Relaxed structures: Cd3Hg2Te5

In Cd3Hg2Te5, every Te atom was replaced by S or Se. Each began in the structure of Cd3Hg2Te5, and the atoms and the lattice relaxed within its symmetry.

Cd3Hg2Te5 (Imm2), relaxed in PBEsol (VASP):
{"group": "Imm2", "cell": {"a": 4.604, "b": 22.983, "c": 6.498}, "sites": [["Cd", "2b", 0, 0.5, 0.9996], ["Cd", "4d", 0, 0.0998, 0], ["Hg", "4d", 0, 0.3002, 0.0009], ["Te", "2a", 0, 0, 0.7487], ["Te", "4d", 0, 0.1999, 0.7512], ["Te", "4d", 0, 0.4002, 0.7488]]}

Cd3Hg2Te5 (Imm2), relaxed in BEEF-vdW (VASP):
{"group": "Imm2", "cell": {"a": 4.746, "b": 23.7, "c": 6.703}, "sites": [["Cd", "2a", 0, 0, 0.0007], ["Cd", "4d", 0, 0.4007, 0.0001], ["Hg", "4d", 0, 0.1995, 0.999], ["Te", "2b", 0, 0.5, 0.2523], ["Te", "4d", 0, 0.0993, 0.2523], ["Te", "4d", 0, 0.3005, 0.2471]]}

Cd3Hg2Te5 (Imm2), relaxed in LDA (SIESTA):
{"group": "Imm2", "cell": {"a": 4.565, "b": 22.759, "c": 6.431}, "sites": [["Cd", "2b", 0, 0.5, 0.0022], ["Cd", "4d", 0, 0.0993, 0.0017], ["Hg", "4d", 0, 0.3016, 0.9959], ["Te", "2a", 0, 0, 0.2539], ["Te", "4d", 0, 0.2005, 0.2462], ["Te", "4d", 0, 0.4004, 0.2531]]}

Cd3Hg2S5 (Imm2), relaxed in BEEF-vdW (VASP):
{"group": "Imm2", "cell": {"a": 4.251, "b": 21.228, "c": 6.008}, "sites": [["Cd", "2a", 0, 0, 0.9977], ["Cd", "4d", 0, 0.4009, 0.9993], ["Hg", "4d", 0, 0.1991, 0.0016], ["S", "2b", 0, 0.5, 0.2516], ["S", "4d", 0, 0.0983, 0.2534], ["S", "4d", 0, 0.3012, 0.2461]]}

Cd3Hg2S5 (Imm2), relaxed in LDA (SIESTA):
{"group": "Imm2", "cell": {"a": 4.109, "b": 20.456, "c": 5.8}, "sites": [["Cd", "2a", 0, 0, 0.0015], ["Cd", "4d", 0, 0.4004, 0.9993], ["Hg", "4d", 0, 0.1978, 0.0016], ["S", "2b", 0, 0.5, 0.7475], ["S", "4d", 0, 0.0983, 0.745], ["S", "4d", 0, 0.3, 0.7546]]}

Cd3Hg2Se5 (Imm2), relaxed in r2SCAN (VASP):
{"group": "Imm2", "cell": {"a": 4.361, "b": 21.76, "c": 6.158}, "sites": [["Cd", "2a", 0, 0, 0.0011], ["Cd", "4d", 0, 0.4006, 0.0005], ["Hg", "4d", 0, 0.1994, 0.9998], ["Se", "2b", 0, 0.5, 0.7486], ["Se", "4d", 0, 0.099, 0.7475], ["Se", "4d", 0, 0.3006, 0.7523]]}

Cd3Hg2Se5 (Imm2), relaxed in BEEF-vdW (VASP):
{"group": "Imm2", "cell": {"a": 4.451, "b": 22.224, "c": 6.291}, "sites": [["Cd", "2b", 0, 0.5, 0.0005], ["Cd", "4d", 0, 0.0989, 0.0003], ["Hg", "4d", 0, 0.3009, 0], ["Se", "2a", 0, 0, 0.7474], ["Se", "4d", 0, 0.199, 0.7543], ["Se", "4d", 0, 0.4014, 0.7466]]}

Cd3Hg2Se5 (Imm2), relaxed in LDA (SIESTA):
{"group": "Imm2", "cell": {"a": 4.299, "b": 21.364, "c": 6.056}, "sites": [["Cd", "2b", 0, 0.5, 0], ["Cd", "4d", 0, 0.0997, 0.9972], ["Hg", "4d", 0, 0.3035, 0.0054], ["Se", "2a", 0, 0, 0.7461], ["Se", "4d", 0, 0.2011, 0.756], ["Se", "4d", 0, 0.4016, 0.7434]]}
